Relaxed structures: Ga8Se5S3

In Ga8Se5S3, one Ga atom in 24 (site 2 of 8) was replaced by Zn, Ge or Sn. All runs used one cell of 48 atoms, in which the atoms and the lattice relaxed.

Zn substituting for Ga (site 2 of 8) in Ga8Se5S3 (P3m1), 1 in 24, spin-polarized, relaxed in r2SCAN+D3(BJ):
{"group": "P31m", "cell": {"a": 6.411, "c": 31.311}, "sites": [["Ga", "1a", 0, 0, 0.039], ["Ga", "1a", 0, 0, 0.469], ["Ga", "1a", 0, 0, 0.9611], ["Ga", "2b", "1/3", "2/3", 0.039], ["Ga", "2b", "1/3", "2/3", 0.4661], ["Ga", "2b", "1/3", "2/3", 0.5439], ["Ga", "2b", "1/3", "2/3", 0.9611], ["Ga", "3c", 0, 0.3335, 0.2894], ["Ga", "3c", 0, 0.3336, 0.2118], ["Ga", "3c", 0, 0.6665, 0.7103], ["Ga", "3c", 0, 0.6665, 0.7879], ["S", "3c", 0, 0.3411, 0.5742], ["S", "3c", 0, 0.6667, 0.0713], ["S", "3c", 0, 0.6667, 0.929], ["Se", "1a", 0, 0, 0.1743], ["Se", "1a", 0, 0, 0.3268], ["Se", "1a", 0, 0, 0.6731], ["Se", "1a", 0, 0, 0.8254], ["Se", "2b", "1/3", "2/3", 0.1742], ["Se", "2b", "1/3", "2/3", 0.3269], ["Se", "2b", "1/3", "2/3", 0.673], ["Se", "2b", "1/3", "2/3", 0.8255], ["Se", "3c", 0, 0.3315, 0.4293], ["Zn", "1a", 0, 0, 0.5473]]}

Zn substituting for Ga (site 2 of 8) in Ga8Se5S3 (P3m1), 1 in 24, spin-polarized, relaxed in rVV10:
{"group": "P31m", "cell": {"a": 6.555, "c": 31.32}, "sites": [["Ga", "1a", 0, 0, 0.04], ["Ga", "1a", 0, 0, 0.4692], ["Ga", "1a", 0, 0, 0.9606], ["Ga", "2b", "1/3", "2/3", 0.04], ["Ga", "2b", "1/3", "2/3", 0.4651], ["Ga", "2b", "1/3", "2/3", 0.5445], ["Ga", "2b", "1/3", "2/3", 0.9606], ["Ga", "3c", 0, 0.3336, 0.2103], ["Ga", "3c", 0, 0.3337, 0.2894], ["Ga", "3c", 0, 0.6664, 0.71], ["Ga", "3c", 0, 0.6665, 0.7891], ["S", "3c", 0, 0.3417, 0.5757], ["S", "3c", 0, 0.6667, 0.0727], ["S", "3c", 0, 0.6667, 0.9279], ["Se", "1a", 0, 0, 0.1721], ["Se", "1a", 0, 0, 0.3276], ["Se", "1a", 0, 0, 0.672], ["Se", "1a", 0, 0, 0.8275], ["Se", "2b", "1/3", "2/3", 0.1719], ["Se", "2b", "1/3", "2/3", 0.3279], ["Se", "2b", "1/3", "2/3", 0.6719], ["Se", "2b", "1/3", "2/3", 0.8276], ["Se", "3c", 0, 0.3311, 0.4277], ["Zn", "1a", 0, 0, 0.5487]]}

Ge substituting for Ga (site 2 of 8) in Ga8Se5S3 (P3m1), 1 in 24, spin-polarized, relaxed in r2SCAN+D3(BJ):
{"group": "P31m", "cell": {"a": 6.412, "c": 31.696}, "sites": [["Ga", "1a", 0, 0, 0.0389], ["Ga", "1a", 0, 0, 0.466], ["Ga", "1a", 0, 0, 0.9619], ["Ga", "2b", "1/3", "2/3", 0.0389], ["Ga", "2b", "1/3", "2/3", 0.4652], ["Ga", "2b", "1/3", "2/3", 0.5415], ["Ga", "2b", "1/3", "2/3", 0.9619], ["Ga", "3c", 0, 0.3335, 0.2866], ["Ga", "3c", 0, 0.3335, 0.21], ["Ga", "3c", 0, 0.6671, 0.7136], ["Ga", "3c", 0, 0.6673, 0.7902], ["Ge", "1a", 0, 0, 0.5474], ["S", "3c", 0, 0.3535, 0.5753], ["S", "3c", 0, 0.6666, 0.9301], ["S", "3c", 0, 0.6667, 0.0707], ["Se", "1a", 0, 0, 0.1729], ["Se", "1a", 0, 0, 0.3237], ["Se", "1a", 0, 0, 0.6762], ["Se", "1a", 0, 0, 0.8276], ["Se", "2b", "1/3", "2/3", 0.1728], ["Se", "2b", "1/3", "2/3", 0.3239], ["Se", "2b", "1/3", "2/3", 0.6766], ["Se", "2b", "1/3", "2/3", 0.8273], ["Se", "3c", 0, 0.3328, 0.4282]]}

Ge substituting for Ga (site 2 of 8) in Ga8Se5S3 (P3m1), 1 in 24, spin-polarized, relaxed in rVV10:
{"group": "P31m", "cell": {"a": 6.561, "c": 31.629}, "sites": [["Ga", "1a", 0, 0, 0.0399], ["Ga", "1a", 0, 0, 0.4644], ["Ga", "1a", 0, 0, 0.9613], ["Ga", "2b", "1/3", "2/3", 0.0399], ["Ga", "2b", "1/3", "2/3", 0.4644], ["Ga", "2b", "1/3", "2/3", 0.5425], ["Ga", "2b", "1/3", "2/3", 0.9613], ["Ga", "3c", 0, 0.3336, 0.287], ["Ga", "3c", 0, 0.3336, 0.2087], ["Ga", "3c", 0, 0.6669, 0.713], ["Ga", "3c", 0, 0.6672, 0.7913], ["Ge", "1a", 0, 0, 0.5482], ["S", "3c", 0, 0.3537, 0.5772], ["S", "3c", 0, 0.6666, 0.929], ["S", "3c", 0, 0.6667, 0.0723], ["Se", "1a", 0, 0, 0.1709], ["Se", "1a", 0, 0, 0.325], ["Se", "1a", 0, 0, 0.6747], ["Se", "1a", 0, 0, 0.8295], ["Se", "2b", "1/3", "2/3", 0.1708], ["Se", "2b", "1/3", "2/3", 0.3252], ["Se", "2b", "1/3", "2/3", 0.6751], ["Se", "2b", "1/3", "2/3", 0.8292], ["Se", "3c", 0, 0.3353, 0.4263]]}

Sn substituting for Ga (site 2 of 8) in Ga8Se5S3 (P3m1), 1 in 24, spin-polarized, relaxed in r2SCAN+D3(BJ):
{"group": "P31m", "cell": {"a": 6.437, "c": 31.727}, "sites": [["Ga", "1a", 0, 0, 0.0388], ["Ga", "1a", 0, 0, 0.4641], ["Ga", "1a", 0, 0, 0.9619], ["Ga", "2b", "1/3", "2/3", 0.0388], ["Ga", "2b", "1/3", "2/3", 0.4642], ["Ga", "2b", "1/3", "2/3", 0.5406], ["Ga", "2b", "1/3", "2/3", 0.962], ["Ga", "3c", 0, 0.3334, 0.2858], ["Ga", "3c", 0, 0.3334, 0.2093], ["Ga", "3c", 0, 0.6675, 0.7144], ["Ga", "3c", 0, 0.6681, 0.791], ["S", "3c", 0, 0.383, 0.5769], ["S", "3c", 0, 0.6666, 0.9304], ["S", "3c", 0, 0.6667, 0.0704], ["Se", "1a", 0, 0, 0.1724], ["Se", "1a", 0, 0, 0.3227], ["Se", "1a", 0, 0, 0.6769], ["Se", "1a", 0, 0, 0.8283], ["Se", "2b", "1/3", "2/3", 0.1724], ["Se", "2b", "1/3", "2/3", 0.3228], ["Se", "2b", "1/3", "2/3", 0.6778], ["Se", "2b", "1/3", "2/3", 0.8277], ["Se", "3c", 0, 0.3347, 0.4271], ["Sn", "1a", 0, 0, 0.551]]}

Sn substituting for Ga (site 2 of 8) in Ga8Se5S3 (P3m1), 1 in 24, spin-polarized, relaxed in rVV10:
{"group": "P31m", "cell": {"a": 6.586, "c": 31.644}, "sites": [["Ga", "1a", 0, 0, 0.0399], ["Ga", "1a", 0, 0, 0.4626], ["Ga", "1a", 0, 0, 0.9614], ["Ga", "2b", "1/3", "2/3", 0.0399], ["Ga", "2b", "1/3", "2/3", 0.4635], ["Ga", "2b", "1/3", "2/3", 0.5416], ["Ga", "2b", "1/3", "2/3", 0.9614], ["Ga", "3c", 0, 0.3335, 0.2863], ["Ga", "3c", 0, 0.3335, 0.208], ["Ga", "3c", 0, 0.6673, 0.7137], ["Ga", "3c", 0, 0.6682, 0.792], ["S", "3c", 0, 0.3817, 0.5787], ["S", "3c", 0, 0.6666, 0.9293], ["S", "3c", 0, 0.6667, 0.0721], ["Se", "1a", 0, 0, 0.1704], ["Se", "1a", 0, 0, 0.3241], ["Se", "1a", 0, 0, 0.6752], ["Se", "1a", 0, 0, 0.8302], ["Se", "2b", "1/3", "2/3", 0.1703], ["Se", "2b", "1/3", "2/3", 0.3243], ["Se", "2b", "1/3", "2/3", 0.6762], ["Se", "2b", "1/3", "2/3", 0.8295], ["Se", "3c", 0, 0.3368, 0.4252], ["Sn", "1a", 0, 0, 0.5517]]}
